Crystal record: Sc2RePt3Si4 (P-4m2)

This crystal was modelled from Y2MnPt3Si4 (P-4m2) by replacing Mn by Re, then replacing Y by Sc.

How was it computed?
We optimised the atoms and lattice with plane-wave PBEsol in our DFT code, keeping the symmetry. For comparison we relaxed it with the hybrid HSE06 (our DFT code), the machine-learned potential MACE-MPA-0 and MS0 (VASP).

Computing times, on virtual CPUs of a shared AMD EPYC server
Method | k-points | One run
PBEsol (our DFT code) | 8×8×3 | 42 s on 1 CPU
MS0 (VASP) | 8×8×3 | not given
r2SCAN (VASP) | 8×8×3 | not given
HSE06 (our DFT code) | 8×8×3 | 62 s on 16 CPUs
HSE12 (our DFT code) | 8×8×3 | 82 s on 12 CPUs
MACE-MPA-0 | n/a | under 1 s on 1 CPU
One run is the wall time to compute the 10-atom cell from scratch, at fixed geometry with those k-points, plus any analysis of its bands, orbitals and charges, which differs between methods.

HSE06 tends to make a metal's bands too wide and its moments too large, so a GGA is often nearer to measurement. MS0 is the first meta-GGA “made simple”. The density of states is a broadened average over interpolated bands, and can be 20% or more from the value at the Fermi level itself.

Where are the atoms?
The crystal is tetragonal (P-4m2). Its primitive cell in extended XYZ format, in Å:
10
Lattice="-4.0655 0 0 0 -4.0655 0 0 0 9.7717" pbc="T T T"
Si -2.033 -2.033 4.886
Si 0 0 4.886
Si 0 -2.033 8.49
Si -2.033 0 1.282
Re 0 0 0
Sc 0 -2.033 2.414
Sc -2.033 0 7.358
Pt -2.033 -2.033 0
Pt 0 -2.033 6.155
Pt -2.033 0 3.617

What does the calculation predict?
Formation energy (eV/atom): PBEsol gives −0.881, HSE06 gives −0.966, MACE-MPA-0 gives −0.869, MS0 gives −0.809
Volume per atom (Å³): PBEsol gives 16.15, HSE06 gives 16.23, MACE-MPA-0 gives 16.47, MS0 gives 16.19
Bulk modulus (GPa): MACE-MPA-0 gives 172
Density of states at E_F (states/eV per atom): PBEsol gives 0.44, HSE06 gives 0.29, MS0 gives 0.40

It has no band gap in PBEsol, and the states at the Fermi level are mainly Sc d and Re d. It has none in HSE06 or HSE12 either.

What is known of its stability?
At 0 K, MACE-MPA-0 finds no imaginary vibration in a supercell of 40 atoms.